Relaxed structures: GeSiN2O

Biaxial strain was applied to GeSiN2O in the (100) plane. Positive strain is tensile. Indices refer to the conventional cell of the ordered crystal (P21). The atoms and the rest of the lattice relaxed, so that the only stress is the imposed one.

GeSiN2O (P21), -2% biaxial strain in the (100) plane, relaxed in PBE (VASP) (doubtful):
{"group": "P2_1", "cell": {"a": 5.32, "b": 4.926, "c": 5.448, "beta": 116.26}, "sites": [["Ge", "2a", 0.3203, 0.7267, 0.9768], ["N", "2a", 0.0747, 0.8846, 0.6506], ["N", "2a", 0.3259, 0.365, 0.9103], ["O", "2a", 0.2289, 0.8032, 0.2453], ["Si", "2a", 0.0182, 0.2278, 0.6639]]}

GeSiN2O (P21), -1% biaxial strain in the (100) plane, relaxed in PBE (VASP) (doubtful):
{"group": "P2_1", "cell": {"a": 5.374, "b": 4.976, "c": 5.429, "beta": 116.43}, "sites": [["Ge", "2a", 0.3215, 0.7265, 0.9758], ["N", "2a", 0.0775, 0.8874, 0.6498], ["N", "2a", 0.3284, 0.3676, 0.9078], ["O", "2a", 0.2226, 0.798, 0.2401], ["Si", "2a", 0.0208, 0.2278, 0.6659]]}

GeSiN2O (P21), +1% biaxial strain in the (100) plane, relaxed in PBE (VASP) (doubtful):
{"group": "P2_1", "cell": {"a": 5.389, "b": 5.077, "c": 5.483, "beta": 116.9}, "sites": [["Ge", "2a", 0.0256, 0.7738, 0.676], ["N", "2a", 0.0969, 0.1278, 0.6676], ["N", "2a", 0.3514, 0.6071, 0.916], ["O", "2a", 0.2302, 0.2119, 0.2103], ["Si", "2a", 0.3312, 0.2721, 0.9746]]}

GeSiN2O (P21), +2% biaxial strain in the (100) plane, relaxed in PBE (VASP) (doubtful):
{"group": "P2_1", "cell": {"a": 5.369, "b": 5.127, "c": 5.537, "beta": 117.13}, "sites": [["Ge", "2a", 0.0263, 0.7737, 0.6749], ["N", "2a", 0.0988, 0.1257, 0.6657], ["N", "2a", 0.3522, 0.6042, 0.913], ["O", "2a", 0.2252, 0.2173, 0.2044], ["Si", "2a", 0.3295, 0.2718, 0.9724]]}

GeSiN2O (P21), +2% biaxial strain in the (100) plane, other dimensions held, relaxed in PBE (VASP):
{"group": "P2_1", "cell": {"a": 5.432, "b": 5.127, "c": 5.537, "beta": 117.14}, "sites": [["Ge", "2a", 0.0281, 0.7732, 0.6767], ["N", "2a", 0.1019, 0.1246, 0.6651], ["N", "2a", 0.354, 0.604, 0.9112], ["O", "2a", 0.2195, 0.2194, 0.1997], ["Si", "2a", 0.33, 0.2715, 0.9722]]}
